Crystal record: MnNi6Zn (P-6m2)

The starting structure is a calculated one from the Alexandria database (agm003770500).

How was it computed?
VASP relaxed the cell in r2SCAN, with PBE PAW potentials (Mn_pv, Ni, Zn), a 500 eV cutoff, Gaussian smearing of 0.1 eV. A copy was also relaxed with PBEsol (VASP) and the machine-learned potential MACE-MPA-0.

Computing times, on virtual CPUs of a shared Intel Xeon server
Method | k-points | One run
r2SCAN (VASP) | 9×9×9 | not given
PBEsol (VASP) | 9×9×9 | not given
OFR2 (VASP) | 9×9×9 | not given
MACE-MPA-0 | n/a | under 1 s on 1 CPU
PBEsol+DMFT (w2dynamics) | 8×8×8 | 16 min on 8 CPUs
One run is the wall time to compute the 8-atom cell from scratch, at fixed geometry with those k-points, plus any analysis of its bands, orbitals and charges, which differs between methods. DMFT's k-points and times are for primitive cells, which can have fewer atoms, and one run covers its bands and all the iterations of its loop.

r2SCAN tends to overstate a metal's moments. The formation energy's elemental references include antiferromagnetic fcc Mn. Bulk MnNi6Zn was computed with parallel spins. At its relaxed geometry under PBEsol, one antiparallel start ends about 20 meV per magnetic atom higher, and no other order was tried. That test may not hold for r2SCAN, which finds much larger moments. The k-mesh alone can make changes of about 3% in the density of states, so its trend here is hardly resolved.

Where are the atoms?
data_MnNi6Zn
_symmetry_space_group_name_H-M 'P-6m2'
_symmetry_Int_Tables_number 187
_cell_length_a 5.034
_cell_length_b 5.034
_cell_length_c 4.075
_cell_angle_alpha 90
_cell_angle_beta 90
_cell_angle_gamma 120
loop_
_atom_site_label
_atom_site_fract_x
_atom_site_fract_y
_atom_site_fract_z
Mn1 0.6667 0.3333 0
Ni1 0.1687 0.3374 0
Ni2 0.0078 0.5039 0.5
Zn1 0 0 0.5

What does the calculation predict?
Formation energy (eV/atom): r2SCAN gives −0.132, PBEsol gives −0.086, MACE-MPA-0 gives −0.101
Spin moment per atom (μB): r2SCAN gives 0.89, PBEsol gives 0.70
Volume per atom (Å³): r2SCAN gives 11.18, PBEsol gives 10.86, MACE-MPA-0 gives 11.45
Bulk modulus (GPa): MACE-MPA-0 gives 167

It has no band gap in r2SCAN, and the states at the Fermi level are mainly Ni d. Dynamical mean-field theory (PBEsol+DMFT in w2dynamics; U = 6 eV and J = 0.76 eV on Mn d; U = 8.5 eV and J = 0.93 eV on Ni d) describes the paramagnet at 600 K. Such results depend on U and J. The paramagnet is a metal whose carriers scatter off the localised d electrons of Mn, so no mass enhancement is given. It has unscreened d moments of up to 3.5 μB.

What is known of its stability?
At 0 K, MACE-MPA-0 finds no imaginary vibration in a supercell of 64 atoms.